Hexagonal LiYbGa from first principles

LiYbGa was built from LiYbPb (P-6m2) by replacing Pb by Ga.

We optimised the atoms and lattice with plane-wave r2SCAN in VASP, keeping the symmetry. For comparison we relaxed it with PBEsol (VASP) and the machine-learned potential MACE-MPA-0.

Computing times, on virtual CPUs of a shared Intel Xeon server
Method | k-points | One run
r2SCAN (VASP) | 8×8×3 | 2.4 min on 2 CPUs
PBEsol (VASP) | 8×8×3 | 88 s on 1 CPU
SCAN (VASP) | 8×8×3 | 6.4 min on 1 CPU
r2SCAN-L (VASP) | 8×8×3 | 30 min on 1 CPU
MACE-MPA-0 | n/a | under 1 s on 1 CPU
One run is the wall time to compute the 9-atom cell from scratch, at fixed geometry with those k-points, plus any analysis of its bands, orbitals and charges, which differs between methods.

r2SCAN: The 4f electrons are frozen in the core as in Yb2+, so there are no 4f levels or moments. PBEsol: The 4f electrons are frozen in the core as in Yb2+, so there are no 4f levels or moments. r2SCAN (VASP): With the Yb_2 pseudopotential, volumes can be far from those in all-electron runs with the same functional: YbO's is 5% smaller and YbF2's over 10% smaller, while YbS's is 4% larger. PBEsol (VASP): With the Yb_2 pseudopotential, volumes can be far from those in all-electron runs with the same functional: YbO's is 5% smaller and YbF2's over 10% smaller, while YbS's is 4% larger. The density of states is a broadened average over interpolated bands, and can be 20% or more from the value at the Fermi level itself.

data_LiYbGa
_symmetry_space_group_name_H-M 'P-6m2'
_symmetry_Int_Tables_number 187
_cell_length_a 4.774
_cell_length_b 4.774
_cell_length_c 9.628
_cell_angle_alpha 90
_cell_angle_beta 90
_cell_angle_gamma 120
loop_
_atom_site_label
_atom_site_fract_x
_atom_site_fract_y
_atom_site_fract_z
Li1 0 0 0
Li2 0.3333 0.6667 0.3261
Yb1 0.6667 0.3333 0.5
Yb2 0.6667 0.3333 0.1673
Ga1 0.3333 0.6667 0
Ga2 0 0 0.3488

Method | Formation energy (eV/atom) | Volume per atom (Å³) | Bulk modulus (GPa) | Density of states at E_F (states/eV per atom)
r2SCAN | −0.339 | 21.11 | n/a | 0.61
PBEsol | −0.293 | 20.42 | n/a | 0.56
MACE-MPA-0 | −0.310 | 22.57 | 31 | n/a

It has no band gap in r2SCAN, and the states at the Fermi level are mainly Ga p, Yb d and Yb p.

At 0 K, MACE-MPA-0 finds a vibration that is very soft or unstable.